Relaxed structures: TiWN2

In TiWN2, every W atom was replaced by Cr, Mo or Ta. Each began in the structure of TiWN2, and the atoms and the lattice relaxed within its symmetry.

TiWN2 (P3m1), unstable to distortion according to a learned potential, relaxed in r2SCAN (GPAW):
{"group": "P3m1", "cell": {"a": 3.05, "c": 5.861}, "sites": [["N", "1b", "1/3", "2/3", 0.0403], ["N", "1c", "2/3", "1/3", 0.501], ["Ti", "1b", "1/3", "2/3", 0.3692], ["W", "1c", "2/3", "1/3", 0.8395]]}

TiWN2 (P3m1), unstable to distortion according to a learned potential, relaxed in PBE (CP2K):
{"group": "P3m1", "cell": {"a": 3.056, "c": 5.893}, "sites": [["N", "1b", "1/3", "2/3", 0.0381], ["N", "1c", "2/3", "1/3", 0.5046], ["Ti", "1b", "1/3", "2/3", 0.3673], ["W", "1c", "2/3", "1/3", 0.84]]}

TiCrN2 (P-6m2), relaxed in PBEsol (VASP):
{"group": "P-6m2", "cell": {"a": 3.366, "c": 4.103}, "sites": [["Cr", "1d", "1/3", "2/3", 0.5], ["N", "1b", 0, 0, 0.5], ["N", "1c", "1/3", "2/3", 0], ["Ti", "1a", 0, 0, 0]]}

TiCrN2 (P-6m2), relaxed in PBE (CP2K):
{"group": "P-6m2", "cell": {"a": 3.401, "c": 4.158}, "sites": [["Cr", "1d", "1/3", "2/3", 0.5], ["N", "1b", 0, 0, 0.5], ["N", "1c", "1/3", "2/3", 0], ["Ti", "1a", 0, 0, 0]]}

TiMoN2 (P3m1), unstable to distortion according to a learned potential, relaxed in PBEsol (VASP):
{"group": "P3m1", "cell": {"a": 3.057, "c": 5.765}, "sites": [["Mo", "1c", "2/3", "1/3", 0.8453], ["N", "1b", "1/3", "2/3", 0.0349], ["N", "1c", "2/3", "1/3", 0.5029], ["Ti", "1b", "1/3", "2/3", 0.3669]]}

TiMoN2 (P3m1), unstable to distortion according to a learned potential, relaxed in PBE (CP2K):
{"group": "P3m1", "cell": {"a": 3.098, "c": 5.815}, "sites": [["Mo", "1c", "2/3", "1/3", 0.8452], ["N", "1b", "1/3", "2/3", 0.0361], ["N", "1c", "2/3", "1/3", 0.5006], ["Ti", "1b", "1/3", "2/3", 0.3681]]}

TiTaN2 (P3m1), unstable to distortion according to a learned potential, relaxed in PBE (CP2K):
{"group": "P3m1", "cell": {"a": 3.19, "c": 5.733}, "sites": [["N", "1b", "1/3", "2/3", 0.0284], ["N", "1c", "2/3", "1/3", 0.5011], ["Ta", "1c", "2/3", "1/3", 0.8494], ["Ti", "1b", "1/3", "2/3", 0.3711]]}

TiTaN2 (P3m1), held on the lattice of TiWN2, relaxed in PBEsol (VASP):
{"group": "P3m1", "cell": {"a": 3.028, "c": 5.863}, "sites": [["N", "1b", "1/3", "2/3", 0.0385], ["N", "1c", "2/3", "1/3", 0.5047], ["Ta", "1c", "2/3", "1/3", 0.844], ["Ti", "1b", "1/3", "2/3", 0.3629]]}

TiTaN2 (P3m1), held on the lattice of TiWN2, relaxed in PBE (CP2K):
{"group": "P3m1", "cell": {"a": 3.056, "c": 5.893}, "sites": [["N", "1b", "1/3", "2/3", 0.0363], ["N", "1c", "2/3", "1/3", 0.5068], ["Ta", "1c", "2/3", "1/3", 0.844], ["Ti", "1b", "1/3", "2/3", 0.3629]]}
